Relaxed structures: AlGaF6

Biaxial strain was applied to AlGaF6 in the (0001) plane. Positive strain is tensile. The atoms and the rest of the lattice relaxed, so that the only stress is the imposed one.

AlGaF6 (R-3), relaxed in PBE+D3 (SIESTA):
{"group": "R-3", "cell": {"a": 4.86, "c": 13.042}, "sites": [["Al", "3b", 0, 0, 0.5], ["F", "18f", 0.0093, 0.3747, 0.2479], ["Ga", "3a", 0, 0, 0]]}

AlGaF6 (R-3), +0.75% biaxial strain in the (0001) plane, relaxed in PBE (VASP):
{"group": "R-3", "cell": {"a": 5.105, "c": 12.908}, "sites": [["Al", "3b", 0, 0, 0.5], ["F", "18f", 0.0089, 0.588, 0.248], ["Ga", "3a", 0, 0, 0]]}

AlGaF6 (R-3), +0.75% biaxial strain in the (0001) plane, relaxed in PBE+D3 (SIESTA):
{"group": "R-3", "cell": {"a": 4.896, "c": 12.985}, "sites": [["Al", "3b", 0, 0, 0.5], ["F", "18f", 0.0092, 0.6309, 0.248], ["Ga", "3a", 0, 0, 0]]}

AlGaF6 (R-3), +1.5% biaxial strain in the (0001) plane, relaxed in PBE (VASP):
{"group": "R-3", "cell": {"a": 5.143, "c": 12.87}, "sites": [["Al", "3b", 0, 0, 0.5], ["F", "18f", 0.0089, 0.5818, 0.2481], ["Ga", "3a", 0, 0, 0]]}

AlGaF6 (R-3), +1.5% biaxial strain in the (0001) plane, relaxed in PBE+D3 (SIESTA):
{"group": "R-3", "cell": {"a": 4.932, "c": 12.935}, "sites": [["Al", "3b", 0, 0, 0.5], ["F", "18f", 0.0092, 0.6269, 0.248], ["Ga", "3a", 0, 0, 0]]}

AlGaF6 (R-3), +2.25% biaxial strain in the (0001) plane, relaxed in PBE (VASP):
{"group": "R-3", "cell": {"a": 5.181, "c": 12.832}, "sites": [["Al", "3b", 0, 0, 0.5], ["F", "18f", 0.0089, 0.5754, 0.2481], ["Ga", "3a", 0, 0, 0]]}

AlGaF6 (R-3), +2.25% biaxial strain in the (0001) plane, relaxed in PBE+D3 (SIESTA):
{"group": "R-3", "cell": {"a": 4.968, "c": 12.886}, "sites": [["Al", "3b", 0, 0, 0.5], ["F", "18f", 0.0092, 0.6228, 0.2481], ["Ga", "3a", 0, 0, 0]]}

AlGaF6 (R-3), +2.25% biaxial strain in the (0001) plane, other dimensions held, relaxed in PBE (VASP):
{"group": "R-3", "cell": {"a": 5.181, "c": 12.949}, "sites": [["Al", "3b", 0, 0, 0.5], ["F", "18f", 0.0086, 0.5719, 0.248], ["Ga", "3a", 0, 0, 0]]}

AlGaF6 (R-3), +2.25% biaxial strain in the (0001) plane, other dimensions held, relaxed in PBE+D3 (SIESTA):
{"group": "R-3", "cell": {"a": 4.968, "c": 13.043}, "sites": [["Al", "3b", 0, 0, 0.5], ["F", "18f", 0.0088, 0.6199, 0.248], ["Ga", "3a", 0, 0, 0]]}
